Relaxed structures: NbSiC2

One point defect at a time was put into NbSiC2: Si-on-Nb antisite; O interstitial. The perfect cell has 32 atoms. Its lattice was held, and the atoms relaxed.

A neutral Si-on-Nb antisite in NbSiC2 (P63mc), 32-atom cell, relaxed in r2SCAN (VASP):
{"group": "P3m1", "cell": {"a": 6.4, "c": 11.093}, "sites": [["C", "1a", 0, 0, 0.4833], ["C", "1a", 0, 0, 0.9906], ["C", "1b", "1/3", "2/3", 0.2437], ["C", "1c", "2/3", "1/3", 0.7692], ["C", "3d", 0.0012, 0.5006, 0.4813], ["C", "3d", 0.0244, 0.5122, 0.9933], ["C", "3d", 0.1669, 0.3338, 0.7636], ["C", "3d", 0.3324, 0.1662, 0.2586], ["Nb", "1c", "2/3", "1/3", 0.5631], ["Nb", "3d", 0.1665, 0.333, 0.5652], ["Nb", "3d", 0.3421, 0.171, 0.0659], ["Si", "1a", 0, 0, 0.3111], ["Si", "1a", 0, 0, 0.8114], ["Si", "1b", "1/3", "2/3", 0.0622], ["Si", "3d", 0.0015, 0.5007, 0.308], ["Si", "3d", 0.0026, 0.5013, 0.8165]]}

A neutral Si-on-Nb antisite in NbSiC2 (P63mc), 32-atom cell, relaxed in PBE (Quantum ESPRESSO):
{"group": "P3m1", "cell": {"a": 6.41, "c": 11.145}, "sites": [["C", "1a", 0, 0, 0.4838], ["C", "1a", 0, 0, 0.9896], ["C", "1b", "1/3", "2/3", 0.244], ["C", "1c", "2/3", "1/3", 0.7688], ["C", "3d", 0.0007, 0.5004, 0.4816], ["C", "3d", 0.0232, 0.5116, 0.9935], ["C", "3d", 0.167, 0.3341, 0.7632], ["C", "3d", 0.3324, 0.1662, 0.2586], ["Nb", "1c", "2/3", "1/3", 0.5639], ["Nb", "3d", 0.1667, 0.3335, 0.5658], ["Nb", "3d", 0.3403, 0.1702, 0.0662], ["Si", "1a", 0, 0, 0.3109], ["Si", "1a", 0, 0, 0.8102], ["Si", "1b", "1/3", "2/3", 0.0635], ["Si", "3d", 0.0014, 0.5007, 0.3076], ["Si", "3d", 0.0022, 0.5011, 0.816]]}

A neutral O interstitial in NbSiC2 (P63mc), 32-atom cell, relaxed in r2SCAN (VASP):
{"group": "P3m1", "cell": {"a": 6.4, "c": 11.093}, "sites": [["C", "1a", 0, 0, 0.2611], ["C", "1b", "1/3", "2/3", 0.7643], ["C", "1c", "2/3", "1/3", 0.4812], ["C", "1c", "2/3", "1/3", 0.9936], ["C", "3d", 0.1659, 0.3318, 0.987], ["C", "3d", 0.1732, 0.3464, 0.4798], ["C", "3d", 0.344, 0.172, 0.768], ["C", "3d", 0.5004, 0.0008, 0.26], ["Nb", "1a", 0, 0, 0.0665], ["Nb", "1b", "1/3", "2/3", 0.5674], ["Nb", "3d", 0.003, 0.5015, 0.0673], ["Nb", "3d", 0.3291, 0.1645, 0.5659], ["O", "1a", 0, 0, 0.6333], ["Si", "1c", "2/3", "1/3", 0.3125], ["Si", "1c", "2/3", "1/3", 0.8193], ["Si", "3d", 0.1665, 0.3331, 0.8141], ["Si", "3d", 0.1674, 0.3348, 0.3102]]}

A neutral O interstitial in NbSiC2 (P63mc), 32-atom cell, relaxed in PBE (Quantum ESPRESSO):
{"group": "P3m1", "cell": {"a": 6.41, "c": 11.145}, "sites": [["C", "1a", 0, 0, 0.2609], ["C", "1b", "1/3", "2/3", 0.7642], ["C", "1c", "2/3", "1/3", 0.4813], ["C", "1c", "2/3", "1/3", 0.9936], ["C", "3d", 0.166, 0.332, 0.9869], ["C", "3d", 0.1731, 0.3462, 0.4799], ["C", "3d", 0.344, 0.172, 0.7678], ["C", "3d", 0.5004, 0.0008, 0.2599], ["Nb", "1a", 0, 0, 0.0668], ["Nb", "1b", "1/3", "2/3", 0.5679], ["Nb", "3d", 0.0031, 0.5015, 0.0678], ["Nb", "3d", 0.3291, 0.1645, 0.5662], ["O", "1a", 0, 0, 0.6355], ["Si", "1c", "2/3", "1/3", 0.3117], ["Si", "1c", "2/3", "1/3", 0.8189], ["Si", "3d", 0.1665, 0.3331, 0.8135], ["Si", "3d", 0.1673, 0.3346, 0.3097]]}
